Computed properties of Lu2InN3 (P-3m1)

This crystal was modelled from Sc2InN3 (P-3m1; itself made from ScN by substitution) by replacing Sc by Lu.

How was it computed?
PBEsol: plane-wave DFT (VASP), gave the structure
HSEsol: hybrid DFT (VASP), at the PBEsol geometry

Computing times, on virtual CPUs of a shared server
Method | k-points | One run
PBEsol (VASP) | 10×10×4 | 97 s on 1 CPU
TPSS (VASP) | 10×10×4 | 2.1 min on 4 CPUs
HSEsol (VASP) | 5×5×2 | 8.7 min on 6 CPUs
One run is the wall time to compute the 6-atom cell from scratch, at fixed geometry with those k-points, plus any analysis of its bands, orbitals and charges, which differs between methods.

The HSEsol k-mesh misses a band edge, which was reached by a step of 0.28 eV along the PBEsol bands. For the thermal conductivity, force constants were fitted to randomly displaced supercells, with k-meshes of their own, for the phonons' Boltzmann equation with three-phonon, four-phonon and isotope scattering. The crystal is perfect, ordered and at its 0 K volume, and conduction by electrons is left out. With PBEsol, half of 51 measured crystals came within a fifth and nine in ten within a factor of 1.7, not counting the softest and most anharmonic, for which no value is given. A random alloy can conduct several times less than an ordered one. A learned potential lacks long-range dipole forces, and is typically 10 to 25% from DFT.

Where are the atoms?
The crystal is trigonal (P-3m1). Its primitive cell in POSCAR format:
Lu2InN3
1.0
3.3451 0 0
-1.6726 2.897 0
0 0 8.0117
N Lu In
3 2 1
Direct
0.6667 0.3333 0.6672
0.3333 0.6667 0.3328
0 0 0
0.3333 0.6667 0.8294
0.6667 0.3333 0.1706
0 0 0.5

What is known of its stability?
At 0 K, PBEsol finds no imaginary vibration at the zone centre.

What does the calculation predict?
Band gap (eV): PBEsol gives 1.06, HSEsol gives 2.19
Formation energy (eV/atom): PBEsol gives −1.250
Volume per atom (Å³): PBEsol gives 12.94
Mean lattice thermal conductivity at 300 K (W/(m K)): PBEsol gives 14.3

In PBEsol the gap is indirect; the valence edge is mainly N p and Lu f; the conduction edge is mainly Lu d. The machine-learned potential PET-MAD-S 1.6 disagrees on the mean lattice thermal conductivity at 300 K, giving 19.0 W/(m K).